Relaxed structures: Zn3Sn

The amount of Ga in Zn3Sn was varied, by putting it in place of one Zn atom (next to 3 Sn and 7 Zn) in cells of 32, 16 and 8 atoms. In each cell the atoms and the lattice relaxed.

Ga substituting for Zn (next to 3 Sn and 7 Zn) in Zn3Sn (Pmmn), 4.17% Ga, relaxed in PBE:
32
Lattice="0 5.4463 6.6038 0 -5.4512 6.6077 8.4674 -5.4488 0.002" pbc="T T T"
Sn 2.139 -2.712 2.727
Sn 6.286 -2.74 2.782
Sn 4.214 -5.447 3.863
Sn 0 0.024 3.864
Sn 4.253 0.002 3.861
Zn 0 -2.742 4.99
Zn 4.244 -2.732 5.057
Zn 0 2.734 5.067
Zn 6.342 -6.753 5.677
Zn 2.116 -4.129 5.742
Zn 2.126 -1.305 5.675
Zn 6.368 -4.137 5.759
Zn 6.357 -1.307 5.756
Zn 2.099 1.312 5.757
Zn 4.252 -6.863 7.457
Zn 0 -4.09 7.477
Zn 4.242 -4.041 7.465
Ga 0 -1.469 7.466
Zn 4.216 -1.414 7.455
Zn 0 1.447 7.516
Zn 4.225 1.408 7.463
Zn 0 4.047 7.503
Zn 6.353 -5.458 8.167
Zn 2.139 -5.448 8.169
Zn 2.115 -0.009 8.165
Zn 6.329 0.001 8.167
Sn 6.328 -2.714 9.332
Sn 2.181 -2.742 9.388
Sn 0 -0.019 10.479
Zn 4.224 -2.734 11.663
Zn 6.352 -4.131 12.347
Zn 2.111 -1.31 12.361

Ga substituting for Zn (next to 3 Sn and 7 Zn) in Zn3Sn (Pmmn), 8.33% Ga, relaxed in PBE:
16
Lattice="-4.294 5.4154 -0.0037 -4.294 -5.4154 0.0037 4.294 -0.0045 6.5938" pbc="T T T"
Zn -4.294 -4.06 0.875
Ga -4.294 -1.429 0.873
Zn -4.294 1.41 0.887
Zn -4.294 4.022 0.855
Zn -6.446 -0.003 1.567
Zn -2.142 -0.003 1.567
Sn -2.113 -2.713 2.765
Sn -2.181 2.702 2.761
Sn 0 0.015 3.846
Sn -4.294 -0.008 3.858
Zn 0 -2.707 5.011
Zn 0 2.689 5.032
Zn -2.162 -1.304 5.681
Zn 2.162 -1.304 5.681
Zn -2.152 1.329 5.746
Zn 2.152 1.329 5.746

Ga substituting for Zn (next to 3 Sn and 7 Zn) in Zn3Sn (Pmmn), 16.7% Ga, relaxed in PBE:
8
Lattice="4.2452 0 0 0 5.4478 -0.0158 0 -0.0193 6.7272" pbc="T T T"
Ga 0 4.013 0.838
Zn 0 1.393 0.893
Zn 2.123 -0.005 1.617
Sn 2.123 2.707 2.845
Sn 0 0.003 3.932
Zn 0 2.691 5.095
Zn 2.123 4.144 5.745
Zn 2.123 1.321 5.896
